Y4PtNi3 (I4/mmm)

Y4PtNi3 was built from Y4RuNi3 (P4/mmm) by rearranging the Ni and Ru atoms into a pattern of space group I4/mmm, then replacing Ru by Pt.

Our DFT code relaxed the cell in r2SCAN, with our DFT code's soft PAW datasets, plane waves to 500 eV, Gaussian smearing of 0.1 eV. A copy was also relaxed with the hybrid HSE06 (our DFT code), PBEsol (our DFT code) and the machine-learned potential SevenNet-l3i5.

Computing times, on virtual CPUs of a shared AMD EPYC server
Method | k-points | One run
r2SCAN (our DFT code) | 7×7×7 | 1.8 min on 2 CPUs
r2SCAN (VASP) | 7×7×7 | not given
PBEsol (our DFT code) | 7×7×7 | 1.9 min on 1 CPU
mBEEF (VASP) | 7×7×7 | not given
r2SCAN+rVV10 (our DFT code) | 7×7×7 | 2.6 min on 6 CPUs
HSE06 (our DFT code) | 7×7×7 | 2.5 min on 16 CPUs
SevenNet-l3i5 | n/a | under 1 s on 1 CPU
One run is the wall time to compute the 16-atom cell from scratch, at fixed geometry with those k-points, plus any analysis of its bands, orbitals and charges, which differs between methods.

The properties listed below are for a state with no moment on Ni. HSE06 tends to make a metal's bands too wide and its moments too large, so a GGA is often nearer to measurement. The density of states is a broadened average over interpolated bands, and can be 20% or more from the value at the Fermi level itself.

Property | r2SCAN | HSE06 | PBEsol | SevenNet-l3i5
Formation energy (eV/atom) | −0.576 | −0.616 | −0.560 | −0.601
Volume per atom (Å³) | 19.69 | 19.76 | 19.10 | 20.24
Bulk modulus (GPa) | n/a | n/a | 100 | 85
Density of states within 0.4 eV of E_F (states/eV per atom) | 0.63 | 0.52 | 0.66 | n/a
Highest phonon at Γ (cm⁻¹) | n/a | n/a | 202 | 195

It has no band gap in r2SCAN. It has none in HSE06 either.

At 0 K, PBEsol finds no imaginary vibration at the zone centre.

{"space_group": "I4/mmm (No. 139)", "abc_angstrom": [4.815, 4.815, 27.179], "angles": [90, 90, 90], "sites": [["Ni", "4e", 0, 0, 0.44], ["Ni", "4e", 0, 0, 0.0628], ["Ni", "4e", 0, 0, 0.1843], ["Pt", "4e", 0, 0, 0.3124], ["Y", "4c", 0, 0.5, 0], ["Y", "8g", 0, 0.5, 0.1233], ["Y", "4d", 0, 0.5, 0.25]]}